Relaxed structures: Mg7Ga4

In Mg7Ga4, one Ga atom in 12 (11-fold site) was replaced by Si, Sn or Pb. All runs used one cell of 33 atoms, in which the atoms and the lattice relaxed.

Mg7Ga4 (P-6m2), relaxed in r2SCAN (our DFT code):
{"group": "P-6m2", "cell": {"a": 8.86, "c": 3.238}, "sites": [["Ga", "1a", 0, 0, 0], ["Ga", "3k", 0.5014, 0.0028, 0.5], ["Mg", "1e", "2/3", "1/3", 0], ["Mg", "3j", 0.1995, 0.399, 0], ["Mg", "3k", 0.2895, 0.1447, 0.5]]}

Mg7Ga4 (P-6m2), relaxed in PBEsol (our DFT code):
{"group": "P-6m2", "cell": {"a": 8.86, "c": 3.228}, "sites": [["Ga", "1a", 0, 0, 0], ["Ga", "3k", 0.502, 0.0039, 0.5], ["Mg", "1e", "2/3", "1/3", 0], ["Mg", "3j", 0.2006, 0.4012, 0], ["Mg", "3k", 0.2892, 0.1446, 0.5]]}

Mg7Ga4 (P-6m2), relaxed in r2SCAN+SOC (our DFT code):
{"group": "P-6m2", "cell": {"a": 8.854, "c": 3.243}, "sites": [["Ga", "1a", 0, 0, 0], ["Ga", "3k", 0.5014, 0.0029, 0.5], ["Mg", "1e", "2/3", "1/3", 0], ["Mg", "3j", 0.1993, 0.3986, 0], ["Mg", "3k", 0.2891, 0.1446, 0.5]]}

Mg7Ga4 (P-6m2), relaxed in HSE06 (our DFT code):
{"group": "P-6m2", "cell": {"a": 8.918, "c": 3.257}, "sites": [["Ga", "1a", 0, 0, 0], ["Ga", "3k", 0.5014, 0.0028, 0.5], ["Mg", "1e", "2/3", "1/3", 0], ["Mg", "3j", 0.1993, 0.3986, 0], ["Mg", "3k", 0.2893, 0.1447, 0.5]]}

Mg7Ga4 (P-6m2), relaxed in LDA (CP2K):
{"group": "P-6m2", "cell": {"a": 8.805, "c": 3.241}, "sites": [["Ga", "1a", 0, 0, 0], ["Ga", "3k", 0.5022, 0.0044, 0.5], ["Mg", "1e", "2/3", "1/3", 0], ["Mg", "3j", 0.2034, 0.4069, 0], ["Mg", "3k", 0.2883, 0.1441, 0.5]]}

Si substituting for Ga (11-fold site) in Mg7Ga4 (P-6m2), 1 in 12, relaxed in r2SCAN (our DFT code):
{"group": "P-6m2", "cell": {"a": 8.891, "c": 9.598}, "sites": [["Ga", "2g", 0, 0, 0.3371], ["Ga", "3k", 0.5017, 0.0034, 0.5], ["Ga", "6n", 0.5021, 0.0043, 0.1647], ["Mg", "1e", "2/3", "1/3", 0], ["Mg", "2i", "2/3", "1/3", 0.3333], ["Mg", "3j", 0.2017, 0.4035, 0], ["Mg", "3k", 0.2926, 0.1463, 0.5], ["Mg", "6n", 0.2005, 0.401, 0.3338], ["Mg", "6n", 0.288, 0.144, 0.1677], ["Si", "1a", 0, 0, 0]]}

Si substituting for Ga (11-fold site) in Mg7Ga4 (P-6m2), 1 in 12, relaxed in PBEsol (our DFT code):
{"group": "P-6m2", "cell": {"a": 8.909, "c": 9.532}, "sites": [["Ga", "2g", 0, 0, 0.336], ["Ga", "3k", 0.5022, 0.0044, 0.5], ["Ga", "6n", 0.5028, 0.0056, 0.1647], ["Mg", "1e", "2/3", "1/3", 0], ["Mg", "2i", "2/3", "1/3", 0.333], ["Mg", "3j", 0.2023, 0.4045, 0], ["Mg", "3k", 0.2917, 0.1458, 0.5], ["Mg", "6n", 0.2011, 0.4022, 0.3334], ["Mg", "6n", 0.2876, 0.1438, 0.1669], ["Si", "1a", 0, 0, 0]]}

Si substituting for Ga (11-fold site) in Mg7Ga4 (P-6m2), 1 in 12, relaxed in r2SCAN+SOC (our DFT code):
{"group": "P-6m2", "cell": {"a": 8.884, "c": 9.616}, "sites": [["Ga", "2g", 0, 0, 0.3367], ["Ga", "3k", 0.5016, 0.0032, 0.5], ["Ga", "6n", 0.502, 0.004, 0.1648], ["Mg", "1e", "2/3", "1/3", 0], ["Mg", "2i", "2/3", "1/3", 0.333], ["Mg", "3j", 0.2016, 0.4031, 0], ["Mg", "3k", 0.2921, 0.146, 0.5], ["Mg", "6n", 0.2003, 0.4005, 0.3337], ["Mg", "6n", 0.2881, 0.144, 0.1677], ["Si", "1a", 0, 0, 0]]}

Si substituting for Ga (11-fold site) in Mg7Ga4 (P-6m2), 1 in 12, relaxed in HSE06 (our DFT code):
{"group": "P-6m2", "cell": {"a": 8.952, "c": 9.633}, "sites": [["Ga", "2g", 0, 0, 0.338], ["Ga", "3k", 0.5017, 0.0035, 0.5], ["Ga", "6n", 0.5025, 0.005, 0.1645], ["Mg", "1e", "2/3", "1/3", 0], ["Mg", "2i", "2/3", "1/3", 0.3335], ["Mg", "3j", 0.2022, 0.4044, 0], ["Mg", "3k", 0.2929, 0.1465, 0.5], ["Mg", "6n", 0.2005, 0.4011, 0.3339], ["Mg", "6n", 0.2866, 0.1433, 0.1674], ["Si", "1a", 0, 0, 0]]}

Sn substituting for Ga (11-fold site) in Mg7Ga4 (P-6m2), 1 in 12, relaxed in r2SCAN (our DFT code):
{"group": "P-6m2", "cell": {"a": 8.937, "c": 9.691}, "sites": [["Ga", "2g", 0, 0, 0.3331], ["Ga", "3k", 0.5017, 0.0033, 0.5], ["Ga", "6n", 0.5004, 0.0009, 0.1667], ["Mg", "1e", "2/3", "1/3", 0], ["Mg", "2i", "2/3", "1/3", 0.3353], ["Mg", "3j", 0.2037, 0.4075, 0], ["Mg", "3k", 0.2894, 0.1447, 0.5], ["Mg", "6n", 0.2001, 0.4002, 0.334], ["Mg", "6n", 0.3013, 0.1506, 0.1745], ["Sn", "1a", 0, 0, 0]]}

Sn substituting for Ga (11-fold site) in Mg7Ga4 (P-6m2), 1 in 12, relaxed in PBEsol (our DFT code):
{"group": "P-6m2", "cell": {"a": 8.955, "c": 9.622}, "sites": [["Ga", "2g", 0, 0, 0.3318], ["Ga", "3k", 0.5025, 0.0051, 0.5], ["Ga", "6n", 0.501, 0.002, 0.1668], ["Mg", "1e", "2/3", "1/3", 0], ["Mg", "2i", "2/3", "1/3", 0.335], ["Mg", "3j", 0.2046, 0.4092, 0], ["Mg", "3k", 0.2881, 0.144, 0.5], ["Mg", "6n", 0.2012, 0.4023, 0.3338], ["Mg", "6n", 0.3011, 0.1505, 0.1739], ["Sn", "1a", 0, 0, 0]]}

Sn substituting for Ga (11-fold site) in Mg7Ga4 (P-6m2), 1 in 12, relaxed in r2SCAN+SOC (our DFT code):
{"group": "P-6m2", "cell": {"a": 8.93, "c": 9.706}, "sites": [["Ga", "2g", 0, 0, 0.3331], ["Ga", "3k", 0.5016, 0.0033, 0.5], ["Ga", "6n", 0.5004, 0.0008, 0.1664], ["Mg", "1e", "2/3", "1/3", 0], ["Mg", "2i", "2/3", "1/3", 0.3352], ["Mg", "3j", 0.2035, 0.4071, 0], ["Mg", "3k", 0.289, 0.1445, 0.5], ["Mg", "6n", 0.1999, 0.3999, 0.3338], ["Mg", "6n", 0.3009, 0.1504, 0.1745], ["Sn", "1a", 0, 0, 0]]}

Sn substituting for Ga (11-fold site) in Mg7Ga4 (P-6m2), 1 in 12, relaxed in HSE06 (our DFT code):
{"group": "P-6m2", "cell": {"a": 8.992, "c": 9.739}, "sites": [["Ga", "2g", 0, 0, 0.3333], ["Ga", "3k", 0.5019, 0.0037, 0.5], ["Ga", "6n", 0.5007, 0.0013, 0.1666], ["Mg", "1e", "2/3", "1/3", 0], ["Mg", "2i", "2/3", "1/3", 0.3349], ["Mg", "3j", 0.2037, 0.4074, 0], ["Mg", "3k", 0.2893, 0.1446, 0.5], ["Mg", "6n", 0.2002, 0.4005, 0.3338], ["Mg", "6n", 0.3003, 0.1501, 0.1741], ["Sn", "1a", 0, 0, 0]]}

Pb substituting for Ga (11-fold site) in Mg7Ga4 (P-6m2), 1 in 12, relaxed in r2SCAN (our DFT code):
{"group": "P-6m2", "cell": {"a": 8.947, "c": 9.72}, "sites": [["Ga", "2g", 0, 0, 0.3368], ["Ga", "3k", 0.5013, 0.0027, 0.5], ["Ga", "6n", 0.5005, 0.0009, 0.1667], ["Mg", "1e", "2/3", "1/3", 0], ["Mg", "2i", "2/3", "1/3", 0.3356], ["Mg", "3j", 0.2052, 0.4103, 0], ["Mg", "3k", 0.2913, 0.1456, 0.5], ["Mg", "6n", 0.2001, 0.4002, 0.334], ["Mg", "6n", 0.302, 0.151, 0.1767], ["Pb", "1a", 0, 0, 0]]}

Pb substituting for Ga (11-fold site) in Mg7Ga4 (P-6m2), 1 in 12, relaxed in PBEsol (our DFT code):
{"group": "P-6m2", "cell": {"a": 8.961, "c": 9.661}, "sites": [["Ga", "2g", 0, 0, 0.3356], ["Ga", "3k", 0.5022, 0.0043, 0.5], ["Ga", "6n", 0.5009, 0.0019, 0.1668], ["Mg", "1e", "2/3", "1/3", 0], ["Mg", "2i", "2/3", "1/3", 0.3353], ["Mg", "3j", 0.2062, 0.4123, 0], ["Mg", "3k", 0.2901, 0.1451, 0.5], ["Mg", "6n", 0.2013, 0.4025, 0.3339], ["Mg", "6n", 0.3021, 0.1511, 0.1764], ["Pb", "1a", 0, 0, 0]]}

Pb substituting for Ga (11-fold site) in Mg7Ga4 (P-6m2), 1 in 12, relaxed in r2SCAN+SOC (our DFT code):
{"group": "P-6m2", "cell": {"a": 8.934, "c": 9.74}, "sites": [["Ga", "2g", 0, 0, 0.3379], ["Ga", "3k", 0.5012, 0.0024, 0.5], ["Ga", "6n", 0.5006, 0.0011, 0.1662], ["Mg", "1e", "2/3", "1/3", 0], ["Mg", "2i", "2/3", "1/3", 0.3353], ["Mg", "3j", 0.2051, 0.4101, 0], ["Mg", "3k", 0.2916, 0.1458, 0.5], ["Mg", "6n", 0.2001, 0.4002, 0.3339], ["Mg", "6n", 0.3008, 0.1504, 0.1768], ["Pb", "1a", 0, 0, 0]]}

Pb substituting for Ga (11-fold site) in Mg7Ga4 (P-6m2), 1 in 12, relaxed in HSE06 (our DFT code):
{"group": "P-6m2", "cell": {"a": 9.0, "c": 9.773}, "sites": [["Ga", "2g", 0, 0, 0.3366], ["Ga", "3k", 0.5015, 0.003, 0.5], ["Ga", "6n", 0.5006, 0.0012, 0.1665], ["Mg", "1e", "2/3", "1/3", 0], ["Mg", "2i", "2/3", "1/3", 0.3353], ["Mg", "3j", 0.205, 0.4101, 0], ["Mg", "3k", 0.2909, 0.1454, 0.5], ["Mg", "6n", 0.2004, 0.4008, 0.3338], ["Mg", "6n", 0.3012, 0.1506, 0.1764], ["Pb", "1a", 0, 0, 0]]}
